Relaxed structures: TaNbN2

In TaNbN2, every Nb atom was replaced by V, Hf or W. Each began in the structure of TaNbN2, and the atoms and the lattice relaxed within its symmetry.

TaHfN2 (Imm2), relaxed in PBE (VASP):
{"group": "Imm2", "cell": {"a": 3.01, "b": 5.809, "c": 5.236}, "sites": [["Hf", "2b", 0, 0.5, 0.0001], ["N", "4d", 0, 0.2552, 0.3339], ["Ta", "2a", 0, 0, 0.9989]]}

TaWN2 (Imm2), relaxed in PBE (VASP):
{"group": "Imm2", "cell": {"a": 2.924, "b": 5.777, "c": 5.041}, "sites": [["N", "4d", 0, 0.2516, 0.3331], ["Ta", "2a", 0, 0, 0.9993], ["W", "2b", 0, 0.5, 0.0012]]}

TaHfN2 (Imm2), held on the lattice of TaNbN2, relaxed in PBE (VASP):
{"group": "Imm2", "cell": {"a": 2.956, "b": 5.782, "c": 5.119}, "sites": [["Hf", "2b", 0, 0.5, 0.9997], ["N", "4d", 0, 0.2549, 0.3339], ["Ta", "2a", 0, 0, 0.9992]]}
